Relaxed structures: Ag3Au3O4

A uniaxial stress strained Ag3Au3O4 along [0001]. Positive strain is tensile. The atoms and the rest of the lattice relaxed, so that the only stress is the imposed one.

Ag3Au3O4 (R-3m), +1.2% uniaxial strain along [0001], relaxed in r2SCAN (VASP):
{"group": "R-3m", "cell": {"a": 6.545, "c": 13.483}, "sites": [["Ag", "9d", 0, 0.5, 0.5], ["Au", "9e", 0, 0.5, 0], ["O", "6c", 0, 0, 0.1123], ["O", "6c", 0, 0, 0.3863]]}

Ag3Au3O4 (R-3m), +1.2% uniaxial strain along [0001], relaxed in PBEsol (VASP):
{"group": "R-3m", "cell": {"a": 6.481, "c": 13.27}, "sites": [["Ag", "9d", 0, 0.5, 0.5], ["Au", "9e", 0, 0.5, 0], ["O", "6c", 0, 0, 0.11], ["O", "6c", 0, 0, 0.3887]]}

Ag3Au3O4 (R-3m), +2.4% uniaxial strain along [0001], relaxed in r2SCAN (VASP):
{"group": "R-3m", "cell": {"a": 6.525, "c": 13.642}, "sites": [["Ag", "9d", 0, 0.5, 0.5], ["Au", "9e", 0, 0.5, 0], ["O", "6c", 0, 0, 0.112], ["O", "6c", 0, 0, 0.3866]]}

Ag3Au3O4 (R-3m), +2.4% uniaxial strain along [0001], relaxed in PBEsol (VASP):
{"group": "R-3m", "cell": {"a": 6.46, "c": 13.427}, "sites": [["Ag", "9d", 0, 0.5, 0.5], ["Au", "9e", 0, 0.5, 0], ["O", "6c", 0, 0, 0.1098], ["O", "6c", 0, 0, 0.3891]]}

Ag3Au3O4 (R-3m), +3.6% uniaxial strain along [0001], relaxed in r2SCAN (VASP):
{"group": "R-3m", "cell": {"a": 6.506, "c": 13.802}, "sites": [["Ag", "9d", 0, 0.5, 0.5], ["Au", "9e", 0, 0.5, 0], ["O", "6c", 0, 0, 0.1118], ["O", "6c", 0, 0, 0.3868]]}

Ag3Au3O4 (R-3m), +3.6% uniaxial strain along [0001], relaxed in PBEsol (VASP):
{"group": "R-3m", "cell": {"a": 6.44, "c": 13.584}, "sites": [["Ag", "9d", 0, 0.5, 0.5], ["Au", "9e", 0, 0.5, 0], ["O", "6c", 0, 0, 0.1096], ["O", "6c", 0, 0, 0.3893]]}

Ag3Au3O4 (R-3m), +3.6% uniaxial strain along [0001], other dimensions held, relaxed in r2SCAN (VASP):
{"group": "R-3m", "cell": {"a": 6.566, "c": 13.802}, "sites": [["Ag", "9d", 0, 0.5, 0.5], ["Au", "9e", 0, 0.5, 0], ["O", "6c", 0, 0, 0.1146], ["O", "6c", 0, 0, 0.3841]]}

Ag3Au3O4 (R-3m), +3.6% uniaxial strain along [0001], other dimensions held, relaxed in PBEsol (VASP):
{"group": "R-3m", "cell": {"a": 6.502, "c": 13.584}, "sites": [["Ag", "9d", 0, 0.5, 0.5], ["Au", "9e", 0, 0.5, 0], ["O", "6c", 0, 0, 0.1126], ["O", "6c", 0, 0, 0.3864]]}
